Relaxed structures: Ge5Si2C

Hydrostatic pressure was applied to Ge5Si2C. The atoms and the lattice relaxed at each pressure.

Ge5Si2C (Cmm2), relaxed in AM05 (VASP):
{"group": "Cmm2", "cell": {"a": 7.509, "b": 7.586, "c": 5.338}, "sites": [["C", "2a", 0, 0, 0.5086], ["Ge", "2b", 0, 0.5, 0.5147], ["Ge", "4c", 0.25, 0.25, 0.9896], ["Ge", "4e", 0, 0.2281, 0.2767], ["Si", "4d", 0.218, 0, 0.7221]]}

Ge5Si2C (Cmm2), relaxed in HSE06 (our DFT code):
{"group": "Cmm2", "cell": {"a": 7.496, "b": 7.558, "c": 5.321}, "sites": [["C", "2a", 0, 0, 0.5089], ["Ge", "2b", 0, 0.5, 0.5117], ["Ge", "4c", 0.25, 0.25, 0.9909], ["Ge", "4e", 0, 0.2274, 0.2759], ["Si", "4d", 0.2199, 0, 0.7229]]}

Ge5Si2C (Cmm2), at 4 GPa, relaxed in r2SCAN (our DFT code):
{"group": "Cmm2", "cell": {"a": 7.406, "b": 7.458, "c": 5.251}, "sites": [["C", "2a", 0, 0, 0.5081], ["Ge", "2b", 0, 0.5, 0.5134], ["Ge", "4c", 0.25, 0.25, 0.9908], ["Ge", "4e", 0, 0.2285, 0.2752], ["Si", "4d", 0.2198, 0, 0.7232]]}

Ge5Si2C (Cmm2), at 4 GPa, relaxed in PBEsol (our DFT code):
{"group": "Cmm2", "cell": {"a": 7.396, "b": 7.444, "c": 5.238}, "sites": [["C", "2a", 0, 0, 0.5052], ["Ge", "2b", 0, 0.5, 0.5177], ["Ge", "4c", 0.25, 0.25, 0.99], ["Ge", "4e", 0, 0.2287, 0.2767], ["Si", "4d", 0.2173, 0, 0.7219]]}

Ge5Si2C (Cmm2), at 4 GPa, relaxed in AM05 (VASP):
{"group": "Cmm2", "cell": {"a": 7.414, "b": 7.48, "c": 5.263}, "sites": [["C", "2a", 0, 0, 0.507], ["Ge", "2b", 0, 0.5, 0.5168], ["Ge", "4c", 0.25, 0.25, 0.9895], ["Ge", "4e", 0, 0.2283, 0.2769], ["Si", "4d", 0.2173, 0, 0.7217]]}

Ge5Si2C (Cmm2), at 4 GPa, relaxed in HSE06 (our DFT code):
{"group": "Cmm2", "cell": {"a": 7.406, "b": 7.46, "c": 5.251}, "sites": [["C", "2a", 0, 0, 0.5078], ["Ge", "2b", 0, 0.5, 0.513], ["Ge", "4c", 0.25, 0.25, 0.9909], ["Ge", "4e", 0, 0.2274, 0.2762], ["Si", "4d", 0.2193, 0, 0.7225]]}

Ge5Si2C (Cmm2), at 8 GPa, relaxed in r2SCAN (our DFT code):
{"group": "Cmm2", "cell": {"a": 7.327, "b": 7.375, "c": 5.19}, "sites": [["C", "2a", 0, 0, 0.5072], ["Ge", "2b", 0, 0.5, 0.5145], ["Ge", "4c", 0.25, 0.25, 0.9908], ["Ge", "4e", 0, 0.2284, 0.2756], ["Si", "4d", 0.2195, 0, 0.7228]]}

Ge5Si2C (Cmm2), at 8 GPa, relaxed in PBEsol (our DFT code):
{"group": "Cmm2", "cell": {"a": 7.319, "b": 7.355, "c": 5.175}, "sites": [["C", "2a", 0, 0, 0.503], ["Ge", "2b", 0, 0.5, 0.5206], ["Ge", "4c", 0.25, 0.25, 0.9899], ["Ge", "4e", 0, 0.2294, 0.2768], ["Si", "4d", 0.2162, 0, 0.7214]]}

Ge5Si2C (Cmm2), at 8 GPa, relaxed in AM05 (VASP):
{"group": "Cmm2", "cell": {"a": 7.336, "b": 7.389, "c": 5.199}, "sites": [["C", "2a", 0, 0, 0.5048], ["Ge", "2b", 0, 0.5, 0.5198], ["Ge", "4c", 0.25, 0.25, 0.9893], ["Ge", "4e", 0, 0.2291, 0.2771], ["Si", "4d", 0.2161, 0, 0.7213]]}

Ge5Si2C (Cmm2), at 8 GPa, relaxed in HSE06 (our DFT code):
{"group": "Cmm2", "cell": {"a": 7.33, "b": 7.377, "c": 5.192}, "sites": [["C", "2a", 0, 0, 0.5068], ["Ge", "2b", 0, 0.5, 0.5144], ["Ge", "4c", 0.25, 0.25, 0.9908], ["Ge", "4e", 0, 0.2275, 0.2764], ["Si", "4d", 0.2188, 0, 0.7222]]}

Ge5Si2C (Cmm2), at 12 GPa, relaxed in r2SCAN (our DFT code):
{"group": "Cmm2", "cell": {"a": 7.261, "b": 7.3, "c": 5.137}, "sites": [["C", "2a", 0, 0, 0.506], ["Ge", "2b", 0, 0.5, 0.5163], ["Ge", "4c", 0.25, 0.25, 0.9907], ["Ge", "4e", 0, 0.2287, 0.2758], ["Si", "4d", 0.2188, 0, 0.7224]]}

Ge5Si2C (Cmm2), at 12 GPa, relaxed in PBEsol (our DFT code):
{"group": "Cmm2", "cell": {"a": 7.252, "b": 7.275, "c": 5.122}, "sites": [["C", "2a", 0, 0, 0.5003], ["Ge", "2b", 0, 0.5, 0.5244], ["Ge", "4c", 0.25, 0.25, 0.9897], ["Ge", "4e", 0, 0.2305, 0.277], ["Si", "4d", 0.2148, 0, 0.7209]]}

Ge5Si2C (Cmm2), at 12 GPa, relaxed in AM05 (VASP):
{"group": "Cmm2", "cell": {"a": 7.271, "b": 7.306, "c": 5.143}, "sites": [["C", "2a", 0, 0, 0.5013], ["Ge", "2b", 0, 0.5, 0.5249], ["Ge", "4c", 0.25, 0.25, 0.9891], ["Ge", "4e", 0, 0.2307, 0.2771], ["Si", "4d", 0.2142, 0, 0.7207]]}

Ge5Si2C (Cmm2), at 12 GPa, relaxed in HSE06 (our DFT code):
{"group": "Cmm2", "cell": {"a": 7.265, "b": 7.303, "c": 5.14}, "sites": [["C", "2a", 0, 0, 0.5055], ["Ge", "2b", 0, 0.5, 0.5162], ["Ge", "4c", 0.25, 0.25, 0.9907], ["Ge", "4e", 0, 0.2278, 0.2766], ["Si", "4d", 0.2181, 0, 0.7218]]}

Ge5Si2C (Cmm2), at 16 GPa, relaxed in r2SCAN (our DFT code):
{"group": "Cmm2", "cell": {"a": 7.204, "b": 7.232, "c": 5.09}, "sites": [["C", "2a", 0, 0, 0.5042], ["Ge", "2b", 0, 0.5, 0.5187], ["Ge", "4c", 0.25, 0.25, 0.9906], ["Ge", "4e", 0, 0.2293, 0.2759], ["Si", "4d", 0.2178, 0, 0.722]]}

Ge5Si2C (Cmm2), at 16 GPa, relaxed in PBEsol (our DFT code):
{"group": "Cmm2", "cell": {"a": 7.196, "b": 7.2, "c": 5.074}, "sites": [["C", "2a", 0, 0, 0.4966], ["Ge", "2b", 0, 0.5, 0.5298], ["Ge", "4c", 0.25, 0.25, 0.9895], ["Ge", "4e", 0, 0.2322, 0.277], ["Si", "4d", 0.2129, 0, 0.7203]]}

Ge5Si2C (Cmm2), at 16 GPa, relaxed in AM05 (VASP):
{"group": "Cmm2", "cell": {"a": 7.217, "b": 7.227, "c": 5.094}, "sites": [["C", "2a", 0, 0, 0.4964], ["Ge", "2b", 0, 0.5, 0.5323], ["Ge", "4c", 0.25, 0.25, 0.9887], ["Ge", "4e", 0, 0.2332, 0.2771], ["Si", "4d", 0.2115, 0, 0.7198]]}

Ge5Si2C (Cmm2), at 16 GPa, relaxed in HSE06 (our DFT code):
{"group": "Cmm2", "cell": {"a": 7.209, "b": 7.236, "c": 5.093}, "sites": [["C", "2a", 0, 0, 0.504], ["Ge", "2b", 0, 0.5, 0.5186], ["Ge", "4c", 0.25, 0.25, 0.9906], ["Ge", "4e", 0, 0.2284, 0.2767], ["Si", "4d", 0.2171, 0, 0.7214]]}

Ge5Si2C (Cmm2), at 16 GPa, relaxed in LDA (CP2K):
{"group": "Cmm2", "cell": {"a": 7.121, "b": 7.133, "c": 5.027}, "sites": [["C", "2a", 0, 0, 0.5011], ["Ge", "2b", 0, 0.5, 0.5206], ["Ge", "4c", 0.25, 0.25, 0.9917], ["Ge", "4e", 0, 0.2305, 0.2757], ["Si", "4d", 0.2166, 0, 0.7217]]}
